Crystal record: In3Al2P2As3 (Imm2)

The starting structure is that of InAs (F-43m), with 2/5 of the In replaced by Al and 2/5 of the As replaced by P in one ordered arrangement.

Structure relaxed by r2SCAN in the program VASP. Also run on that structure: the hybrid HSE06 (VASP). Relaxed separately: PBEsol (VASP).

Computing times, on virtual CPUs of a shared Intel Xeon server
Method | k-points | One run
r2SCAN (VASP) | 6×6×6 | 2.1 min on 4 CPUs
PBEsol (VASP) | 6×6×6 | 3.6 min on 1 CPU
SCAN (VASP) | 6×6×6 | 9.6 min on 2 CPUs
HSE06 (VASP) | 4×4×4 | 12 min on 16 CPUs
One run is the wall time to compute the 10-atom cell from scratch, at fixed geometry with those k-points, plus any analysis of its bands, orbitals and charges, which differs between methods.

The formation energy's elemental references include orthorhombic P.

The crystal is orthorhombic (Imm2). Its primitive cell in POSCAR format:
In3Al2P2As3
1.0
0 -4.139 0
-4.1279 0 0
2.064 -2.0695 -14.6433
Al P As In
2 2 3 3
Direct
0.9497 0.5503 0.1007
0.3558 0.1442 0.2884
0.9924 0.0076 0.0151
0.595 0.405 0.8101
0.4029 0.5971 0.1943
0.8096 0.1904 0.3807
0.2003 0.7997 0.5994
0.7546 0.7454 0.4909
0.1459 0.3541 0.7083
0.5439 0.9561 0.9122

Property | r2SCAN | HSE06 | PBEsol
Band gap (eV) | 1.17 | 1.49 | 0.66
Formation energy (eV/atom) | −0.474 | n/a | −0.291
Volume per atom (Å³) | 25.02 | n/a | 24.87
Harmonic-mean electron mass (m_e) | 0.091 | n/a | 0.059
Harmonic-mean hole mass (m_e) | 0.21 | n/a | 0.14

In r2SCAN the gap is direct; the valence edge is mainly As p; the conduction edge is mainly In s and As s.

At 0 K, the machine-learned potential PET-MAD-S 1.6+D3(BJ) finds no imaginary vibration in a supercell of 40 atoms.